Relaxed structures: In4As3P

In In4As3P, every As atom was replaced by N or Sb. Each began in the structure of In4As3P, and the atoms and the lattice relaxed within its symmetry.

In4PN3 (P-43m), relaxed in LDA:
{"group": "P-43m", "cell": {"a": 5.161}, "sites": [["In", "4e", 0.2695, 0.2695, 0.2695], ["N", "3c", 0, 0.5, 0.5], ["P", "1a", 0, 0, 0]]}

In4Sb3P (P-43m), relaxed in LDA:
{"group": "P-43m", "cell": {"a": 6.295}, "sites": [["In", "4e", 0.237, 0.237, 0.237], ["P", "1a", 0, 0, 0], ["Sb", "3c", 0, 0.5, 0.5]]}

In4Sb3P (P-43m), held on the lattice of In4As3P, relaxed in LDA:
{"group": "P-43m", "cell": {"a": 5.977}, "sites": [["In", "4e", 0.2361, 0.2361, 0.2361], ["P", "1a", 0, 0, 0], ["Sb", "3c", 0, 0.5, 0.5]]}

In4Sb3P (P-43m), held on the lattice of In4As3P, relaxed in r2SCAN:
{"group": "P-43m", "cell": {"a": 6.056}, "sites": [["In", "4e", 0.2361, 0.2361, 0.2361], ["P", "1a", 0, 0, 0], ["Sb", "3c", 0, 0.5, 0.5]]}
